Relaxed structures: La2PdCu

In La2PdCu, every Pd atom was replaced by Ni, Ag or Pt. Each began in the structure of La2PdCu, and the atoms and the lattice relaxed within its symmetry.

La2PdCu (Amm2), relaxed in r2SCAN+rVV10 (our DFT code):
{"group": "Amm2", "cell": {"a": 4.606, "b": 3.954, "c": 10.996}, "sites": [["Cu", "2b", 0.5, 0, 0.5609], ["La", "2a", 0, 0, 0.0004], ["La", "2b", 0.5, 0, 0.2724], ["Pd", "2a", 0, 0, 0.7116]]}

La2PdCu (Amm2), relaxed in MS1 (VASP):
{"group": "Amm2", "cell": {"a": 4.613, "b": 3.962, "c": 10.994}, "sites": [["Cu", "2b", 0.5, 0, 0.563], ["La", "2a", 0, 0, 0.0012], ["La", "2b", 0.5, 0, 0.2721], ["Pd", "2a", 0, 0, 0.7089]]}

La2PdCu (Amm2), relaxed in HSE06 (our DFT code):
{"group": "Amm2", "cell": {"a": 4.735, "b": 3.973, "c": 11.041}, "sites": [["Cu", "2b", 0.5, 0, 0.5627], ["La", "2a", 0, 0, 0.0014], ["La", "2b", 0.5, 0, 0.2724], ["Pd", "2a", 0, 0, 0.7088]]}

La2NiCu (Amm2), relaxed in LDA (VASP):
{"group": "Amm2", "cell": {"a": 4.348, "b": 3.81, "c": 10.595}, "sites": [["Cu", "2b", 0.5, 0, 0.5721], ["La", "2a", 0, 0, 0.9978], ["La", "2b", 0.5, 0, 0.2774], ["Ni", "2a", 0, 0, 0.698]]}

La2NiCu (Amm2), relaxed in r2SCAN+rVV10 (our DFT code):
{"group": "Amm2", "cell": {"a": 4.463, "b": 3.838, "c": 11.01}, "sites": [["Cu", "2b", 0.5, 0, 0.5696], ["La", "2a", 0, 0, 0.0033], ["La", "2b", 0.5, 0, 0.2732], ["Ni", "2a", 0, 0, 0.6992]]}

La2NiCu (Amm2), relaxed in MS1 (VASP):
{"group": "Amm2", "cell": {"a": 4.453, "b": 3.849, "c": 11.057}, "sites": [["Cu", "2b", 0.5, 0, 0.5719], ["La", "2a", 0, 0, 0.0047], ["La", "2b", 0.5, 0, 0.2723], ["Ni", "2a", 0, 0, 0.6965]]}

La2AgCu (Amm2), relaxed in r2SCAN+rVV10 (our DFT code):
{"group": "Amm2", "cell": {"a": 4.741, "b": 4.061, "c": 10.975}, "sites": [["Ag", "2a", 0, 0, 0.7039], ["Cu", "2b", 0.5, 0, 0.5682], ["La", "2a", 0, 0, 0.9936], ["La", "2b", 0.5, 0, 0.2797]]}

La2AgCu (Amm2), relaxed in MS1 (VASP):
{"group": "Amm2", "cell": {"a": 4.745, "b": 4.063, "c": 11.03}, "sites": [["Ag", "2a", 0, 0, 0.705], ["Cu", "2b", 0.5, 0, 0.5677], ["La", "2a", 0, 0, 0.9961], ["La", "2b", 0.5, 0, 0.2765]]}

La2PtCu (Amm2), relaxed in LDA (VASP):
{"group": "Amm2", "cell": {"a": 4.44, "b": 3.94, "c": 10.777}, "sites": [["Cu", "2b", 0.5, 0, 0.561], ["La", "2a", 0, 0, 0.9985], ["La", "2b", 0.5, 0, 0.2727], ["Pt", "2a", 0, 0, 0.7131]]}

La2PtCu (Amm2), relaxed in r2SCAN+rVV10 (our DFT code):
{"group": "Amm2", "cell": {"a": 4.532, "b": 3.993, "c": 10.979}, "sites": [["Cu", "2b", 0.5, 0, 0.5603], ["La", "2a", 0, 0, 0.9997], ["La", "2b", 0.5, 0, 0.2716], ["Pt", "2a", 0, 0, 0.7137]]}

La2PtCu (Amm2), relaxed in MS1 (VASP):
{"group": "Amm2", "cell": {"a": 4.515, "b": 3.997, "c": 10.981}, "sites": [["Cu", "2b", 0.5, 0, 0.5634], ["La", "2a", 0, 0, 0.0004], ["La", "2b", 0.5, 0, 0.2717], ["Pt", "2a", 0, 0, 0.7097]]}

La2PtCu (Amm2), relaxed in HSE06 (our DFT code):
{"group": "Amm2", "cell": {"a": 4.643, "b": 3.99, "c": 11.064}, "sites": [["Cu", "2b", 0.5, 0, 0.5629], ["La", "2a", 0, 0, 0.0011], ["La", "2b", 0.5, 0, 0.2717], ["Pt", "2a", 0, 0, 0.7097]]}

La2NiCu (Amm2), held on the lattice of La2PdCu, relaxed in r2SCAN (our DFT code):
{"group": "Amm2", "cell": {"a": 4.631, "b": 3.979, "c": 11.072}, "sites": [["Cu", "2b", 0.5, 0, 0.5725], ["La", "2a", 0, 0, 0.0077], ["La", "2b", 0.5, 0, 0.2718], ["Ni", "2a", 0, 0, 0.6933]]}

La2NiCu (Amm2), held on the lattice of La2PdCu, relaxed in PBEsol (our DFT code):
{"group": "Amm2", "cell": {"a": 4.545, "b": 3.931, "c": 10.89}, "sites": [["Cu", "2b", 0.5, 0, 0.5722], ["La", "2a", 0, 0, 0.0045], ["La", "2b", 0.5, 0, 0.2736], ["Ni", "2a", 0, 0, 0.695]]}

La2NiCu (Amm2), held on the lattice of La2PdCu, relaxed in LDA (VASP):
{"group": "Amm2", "cell": {"a": 4.489, "b": 3.899, "c": 10.754}, "sites": [["Cu", "2b", 0.5, 0, 0.5725], ["La", "2a", 0, 0, 0.004], ["La", "2b", 0.5, 0, 0.2742], ["Ni", "2a", 0, 0, 0.6947]]}

La2NiCu (Amm2), held on the lattice of La2PdCu, relaxed in r2SCAN+rVV10 (our DFT code):
{"group": "Amm2", "cell": {"a": 4.606, "b": 3.954, "c": 10.997}, "sites": [["Cu", "2b", 0.5, 0, 0.5718], ["La", "2a", 0, 0, 0.0063], ["La", "2b", 0.5, 0, 0.2723], ["Ni", "2a", 0, 0, 0.6948]]}

La2NiCu (Amm2), held on the lattice of La2PdCu, relaxed in MS1 (VASP):
{"group": "Amm2", "cell": {"a": 4.612, "b": 3.962, "c": 10.995}, "sites": [["Cu", "2b", 0.5, 0, 0.5731], ["La", "2a", 0, 0, 0.0078], ["La", "2b", 0.5, 0, 0.2716], ["Ni", "2a", 0, 0, 0.6928]]}

La2NiCu (Amm2), held on the lattice of La2PdCu, relaxed in HSE06 (our DFT code):
{"group": "Amm2", "cell": {"a": 4.735, "b": 3.973, "c": 11.042}, "sites": [["Cu", "2b", 0.5, 0, 0.57], ["La", "2a", 0, 0, 0.0096], ["La", "2b", 0.5, 0, 0.2718], ["Ni", "2a", 0, 0, 0.6939]]}
